Relaxed structures: BaMg3Ga2

Films of BaMg3Ga2 were cut with (100) or (110) faces. Each has the bulk's composition, and bare surfaces. Indices refer to the conventional cell of the ordered crystal (C2/m). The in-plane lattice was held at the bulk's, and all atoms relaxed.

BaMg3Ga2 (C2/m), relaxed in PBEsol:
{"group": "C2/m", "cell": {"a": 16.858, "b": 4.581, "c": 8.515, "beta": 114.45}, "sites": [["Ba", "4i", 0.1531, 0, 0.0738], ["Ga", "4i", 0.0205, 0.5, 0.1572], ["Ga", "4i", 0.1862, 0, 0.6782], ["Mg", "4i", 0.0381, 0, 0.3589], ["Mg", "4i", 0.0944, 0.5, 0.6863], ["Mg", "4i", 0.1813, 0.5, 0.4443]]}

The (100) surface of BaMg3Ga2 (C2/m), 7.7 Å film, relaxed in r2SCAN:
12
Lattice="4.6072 0 0 0 8.6101 0 0 0 18.7139" pbc="T T F"
Mg 0 6.308 6.684
Ga 2.304 8.08 6.685
Ba 2.304 3.056 7.045
Mg 0 0.236 7.997
Mg 2.304 6.333 8.84
Ga 0 4.705 8.979
Ga 0 2.35 9.735
Mg 2.304 0.722 9.874
Mg 0 6.819 10.717
Ba 2.304 3.999 11.669
Mg 0 0.747 12.03
Ga 2.304 7.586 12.029

The (100) surface of BaMg3Ga2 (C2/m), 7.7 Å film, relaxed in PBEsol:
12
Lattice="4.5816 0 0 0 8.515 0 0 0 18.7139" pbc="T T F"
Mg 0 6.193 6.622
Ga 2.291 7.974 6.628
Ba 2.291 3.008 7.077
Mg 0 0.228 7.965
Mg 2.291 6.268 8.826
Ga 0 4.661 8.973
Ga 0 2.317 9.741
Mg 2.291 0.71 9.888
Mg 0 6.75 10.748
Ba 2.291 3.97 11.637
Mg 0 0.784 12.092
Ga 2.291 7.519 12.086

The (110) surface of BaMg3Ga2 (C2/m), 8.8 Å film, relaxed in r2SCAN:
24
Lattice="8.6101 0.0422 0 -3.488 8.0507 0 0 0 21.445" pbc="T T F"
Mg 2.083 7.35 6.672
Ba 5.696 5.876 7.01
Ga 0.518 5.294 7.33
Mg 2.403 3.354 7.828
Mg 5.137 2.008 8.141
Ga 7.373 0.383 8.417
Ga 1.174 0.936 8.542
Mg -0.126 7.427 8.916
Mg 2.55 6.044 9.352
Ga 4.517 4.054 9.861
Ba -0.495 3.569 10.053
Mg 2.831 1.918 10.613
Mg 5.792 0.765 10.832
Ba -2.98 7.123 11.392
Ga 0.619 6.681 11.584
Mg 2.585 4.69 12.093
Mg 5.261 3.308 12.529
Ga 7.449 1.748 12.903
Ga 1.25 2.301 13.028
Mg 3.486 0.676 13.304
Mg 2.732 7.38 13.617
Ga 4.617 5.44 14.115
Ba -0.561 4.858 14.435
Mg 3.052 3.385 14.773

The (110) surface of BaMg3Ga2 (C2/m), 8.8 Å film, relaxed in PBEsol:
24
Lattice="8.515 -0.0003 0 -3.489 8.0079 0 0 0 21.445" pbc="T T F"
Mg 1.996 7.256 6.671
Ba 5.567 5.81 7.07
Ga 0.418 5.204 7.355
Mg 2.379 3.336 7.815
Mg 5.097 1.996 8.119
Ga 7.275 0.339 8.44
Ga 1.161 0.937 8.532
Mg -0.182 7.354 8.937
Mg 2.483 5.972 9.362
Ga 4.492 4.034 9.868
Ba -0.499 3.525 10.074
Mg 2.793 1.9 10.617
Mg 5.722 0.722 10.828
Ba -2.99 7.105 11.371
Ga 0.534 6.596 11.577
Mg 2.543 4.658 12.083
Mg 5.208 3.275 12.508
Ga 7.354 1.685 12.913
Ga 1.24 2.283 13.005
Mg 3.418 0.626 13.326
Mg 2.646 7.294 13.63
Ga 4.608 5.426 14.09
Ba -0.541 4.819 14.375
Mg 3.03 3.374 14.774
